Relaxed structures: Ni3In

The amount of Ge in Ni3In was varied, by putting it in place of one In atom in cells of 32 and 16 atoms. In each cell the atoms and the lattice relaxed.

Ni3In (Pm-3m), spin-polarized, relaxed in revTPSS (VASP):
{"group": "Pm-3m", "cell": {"a": 3.681}, "sites": [["In", "1a", 0, 0, 0], ["Ni", "3c", 0, 0.5, 0.5]]}

Ge substituting for In in Ni3In (Pm-3m), 12.5% Ge, spin-polarized, relaxed in r2SCAN (VASP):
{"group": "Pm-3m", "cell": {"a": 7.366}, "sites": [["Ge", "1a", 0, 0, 0], ["In", "1b", 0.5, 0.5, 0.5], ["In", "3c", 0, 0.5, 0.5], ["In", "3d", 0, 0, 0.5], ["Ni", "12i", 0, 0.243, 0.243], ["Ni", "12j", 0.2489, 0.2489, 0.5]]}

Ge substituting for In in Ni3In (Pm-3m), 12.5% Ge, spin-polarized, relaxed in PBEsol (Quantum ESPRESSO):
{"group": "Pm-3m", "cell": {"a": 7.322}, "sites": [["Ge", "1a", 0, 0, 0], ["In", "1b", 0.5, 0.5, 0.5], ["In", "3c", 0, 0.5, 0.5], ["In", "3d", 0, 0, 0.5], ["Ni", "12i", 0, 0.2434, 0.2434], ["Ni", "12j", 0.2489, 0.2489, 0.5]]}

Ge substituting for In in Ni3In (Pm-3m), 25% Ge, spin-polarized, relaxed in r2SCAN (VASP):
{"group": "Im-3m", "cell": {"a": 7.325}, "sites": [["Ge", "2a", 0, 0, 0], ["In", "6b", 0, 0, 0.5], ["Ni", "24h", 0, 0.2441, 0.2441]]}

Ge substituting for In in Ni3In (Pm-3m), 25% Ge, spin-polarized, relaxed in PBEsol (Quantum ESPRESSO):
{"group": "Im-3m", "cell": {"a": 7.285}, "sites": [["Ge", "2a", 0, 0, 0], ["In", "6b", 0, 0, 0.5], ["Ni", "24h", 0, 0.2445, 0.2445]]}

Ge substituting for In in Ni3In (Pm-3m), 25% Ge, spin-polarized, relaxed in revTPSS (VASP):
{"group": "Im-3m", "cell": {"a": 7.276}, "sites": [["Ge", "2a", 0, 0, 0], ["In", "6b", 0, 0, 0.5], ["Ni", "24h", 0, 0.2445, 0.2445]]}
